Crystal record: TaZrWMo (F-43m)

TaZrWMo was derived from TaNbWMo (F-43m) by replacing Nb by Zr.

How was it computed?
The geometry is from r2SCAN (VASP, 450 eV cutoff) under symmetry constraints. Values from PBEsol (VASP) follow a separate relaxation.

Computing times, on virtual CPUs of a shared Intel Xeon server
Method | k-points | One run
r2SCAN (VASP) | 10×10×10 | 88 s on 1 CPU
PBEsol (VASP) | 10×10×10 | 29 s on 1 CPU
TM (VASP) | 10×10×10 | 4 min on 1 CPU
HSE06 (VASP) | 8×8×8 | 4.3 min on 16 CPUs
One run is the wall time to compute the 4-atom cell from scratch, at fixed geometry with those k-points, plus any analysis of its bands, orbitals and charges, which differs between methods. HSE06 (VASP) takes its exact exchange from every second k-point along each axis.

The thermal expansion is from quasi-harmonic theory to first order, for the perfect crystal. Against 74 measured crystals, r2SCAN's mean coefficient was typically 10% off, and one time in ten 30% or more. PBEsol's was no worse, at 9% and 21%. The phonons were computed in supercells, with k-meshes of their own and a smearing of 0.3 eV. The learned potential's expansion is only a rough guide: typically 10% off PBEsol's, and at times a third or more. A metal's electrons add a small part, which the learned potential leaves out. The heat capacity is that of harmonic phonons and any free electrons at the static lattice, with the work of expansion. Against 65 measured crystals, the heat capacity in r2SCAN or PBEsol was typically 1.5% off, and one time in ten 5% or more.

What does the calculation predict?
Method | Formation energy (eV/atom) | Volume per atom (Å³) | Mean linear thermal expansion coefficient at 300 K (10⁻⁶/K) | Heat capacity at constant pressure at 300 K (J/(K·mol of atoms))
r2SCAN | 0.039 | 17.61 | 6.70 | 24.9
PBEsol | 0.015 | 17.18 | 6.62 | 24.8

It has no band gap in r2SCAN, and the states at the Fermi level are mainly Mo d and W d. It has none in HSE06 either.

What is known of its stability?
At 0 K, r2SCAN finds no imaginary vibration at the zone centre. In r2SCAN it is unstable against its elements.

Where are the atoms?
The crystal is cubic, F-43m (No. 216), with a = 6.556 Å. Its sites are Zr 4b (0, 0, 1/2); Mo 4d (1/4, 1/4, 3/4); Ta 4a (0, 0, 0); W 4c (1/4, 1/4, 1/4).